Relaxed structures: HfSiO4

In HfSiO4, every Hf atom was replaced by Ge or Zr. Each began in the structure of HfSiO4, and the atoms and the lattice relaxed within its symmetry.

GeSiO4 (C2/m), relaxed in PBEsol:
{"group": "C2/m", "cell": {"a": 9.439, "b": 3.625, "c": 7.23, "beta": 112.03}, "sites": [["Ge", "4i", 0.1227, 0, 0.4316], ["O", "4i", 0.0785, 0, 0.1563], ["O", "4i", 0.0881, 0, 0.6769], ["O", "4i", 0.1642, 0.5, 0.4579], ["O", "4i", 0.1708, 0.5, 0.9608], ["Si", "4i", 0.1275, 0, 0.9408]]}

ZrSiO4 (C2/m), unstable to distortion according to a learned potential, relaxed in PBEsol:
{"group": "C2/m", "cell": {"a": 12.23, "b": 3.726, "c": 6.928, "beta": 113.02}, "sites": [["O", "4i", 0.0675, 0, 0.7036], ["O", "4i", 0.1071, 0, 0.1345], ["O", "4i", 0.1816, 0.5, 0.5089], ["O", "4i", 0.1909, 0.5, 0.9716], ["Si", "4i", 0.1597, 0, 0.9549], ["Zr", "4i", 0.1227, 0, 0.424]]}

GeSiO4 (C2/m), held on the lattice of HfSiO4, relaxed in PBEsol:
{"group": "C2/m", "cell": {"a": 12.11, "b": 3.729, "c": 6.9, "beta": 112.83}, "sites": [["Ge", "4i", 0.1176, 0, 0.4003], ["O", "4i", 0.0558, 0, 0.7007], ["O", "4i", 0.1079, 0, 0.1403], ["O", "4i", 0.1721, 0.5, 0.4754], ["O", "4i", 0.1909, 0.5, 0.9688], ["Si", "4i", 0.1574, 0, 0.9546]]}
